V3Bi2 (R-3m)

V3Bi2 was modelled from V3Sb2 (R-3m) by replacing Sb by Bi.

How was it computed?
We optimised the atoms and lattice with plane-wave r2SCAN in VASP, keeping the symmetry. We then ran rev-vdW-DF2 (VASP) on the result. For comparison we relaxed it with PBEsol (GPAW) and the machine-learned potential PET-MAD-S 1.6.

Computing times, on virtual CPUs of a shared Intel Xeon server
Method | k-points | One run
r2SCAN (VASP) | 7×7×7 | not given
r2SCAN (GPAW) | 7×7×7 | 8.2 min on 8 CPUs
PBEsol (GPAW) | 7×7×7 | 3.1 min on 8 CPUs
rev-vdW-DF2 (VASP) | 7×7×7 | not given
MS2 (VASP) | 7×7×7 | not given
PET-MAD-S 1.6 | n/a | under 1 s on 1 CPU
One run is the wall time to compute the 10-atom cell from scratch, at fixed geometry with those k-points, plus any analysis of its bands, orbitals and charges, which differs between methods.

The density of states is a broadened average over interpolated bands, and can be 20% or more from the value at the Fermi level itself.

Where are the atoms?
Trigonal, R-3m (No. 166, hexagonal axes), with a = 5.649 Å, c = 20.770 Å
V 18h (0.0293, 0.5146, 0.1137)
Bi 6c (0, 0, 0.1052), 6c (0, 0, 0.3297)

What does the calculation predict?
Formation energy (eV/atom): r2SCAN gives 0.118, PBEsol gives 0.102, PET-MAD-S 1.6 gives 0.121
Volume per atom (Å³): r2SCAN gives 19.13, PBEsol gives 18.55, PET-MAD-S 1.6 gives 19.39
Density of states within 0.4 eV of E_F (states/eV per atom): r2SCAN gives 0.83, PBEsol gives 0.95, rev-vdW-DF2 gives 0.94

It has no band gap in r2SCAN, and the states at the Fermi level are mainly V d.

What is known of its stability?
At 0 K, PET-MAD-S 1.6 finds it unstable, with imaginary vibration at the zone centre (down to 36i cm⁻¹). In r2SCAN it is unstable against its elements.